Relaxed structures: LuIn3

In LuIn3, one Lu atom in 8 was replaced by Sc, Zr or Gd. All runs used one cell of 32 atoms, in which the atoms and the lattice relaxed.

LuIn3 (Pm-3m), relaxed in LAK (VASP):
{"group": "Pm-3m", "cell": {"a": 4.667}, "sites": [["In", "3c", 0, 0.5, 0.5], ["Lu", "1a", 0, 0, 0]]}

Sc substituting for Lu in LuIn3 (Pm-3m), 1 in 8, relaxed in PBEsol (VASP):
{"group": "Pm-3m", "cell": {"a": 9.023}, "sites": [["In", "12i", 0, 0.2483, 0.2483], ["In", "12j", 0.2497, 0.2497, 0.5], ["Lu", "1b", 0.5, 0.5, 0.5], ["Lu", "3c", 0, 0.5, 0.5], ["Lu", "3d", 0, 0, 0.5], ["Sc", "1a", 0, 0, 0]]}

Sc substituting for Lu in LuIn3 (Pm-3m), 1 in 8, relaxed in LAK (VASP):
{"group": "Pm-3m", "cell": {"a": 9.315}, "sites": [["In", "12i", 0, 0.2484, 0.2484], ["In", "12j", 0.2496, 0.2496, 0.5], ["Lu", "1b", 0.5, 0.5, 0.5], ["Lu", "3c", 0, 0.5, 0.5], ["Lu", "3d", 0, 0, 0.5], ["Sc", "1a", 0, 0, 0]]}

Zr substituting for Lu in LuIn3 (Pm-3m), 1 in 8, relaxed in PBEsol (VASP):
{"group": "Pm-3m", "cell": {"a": 9.018}, "sites": [["In", "12i", 0, 0.2484, 0.2484], ["In", "12j", 0.2497, 0.2497, 0.5], ["Lu", "1b", 0.5, 0.5, 0.5], ["Lu", "3c", 0, 0.5, 0.5], ["Lu", "3d", 0, 0, 0.5], ["Zr", "1a", 0, 0, 0]]}

Zr substituting for Lu in LuIn3 (Pm-3m), 1 in 8, relaxed in LAK (VASP):
{"group": "Pm-3m", "cell": {"a": 9.302}, "sites": [["In", "12i", 0, 0.2486, 0.2486], ["In", "12j", 0.2497, 0.2497, 0.5], ["Lu", "1b", 0.5, 0.5, 0.5], ["Lu", "3c", 0, 0.5, 0.5], ["Lu", "3d", 0, 0, 0.5], ["Zr", "1a", 0, 0, 0]]}
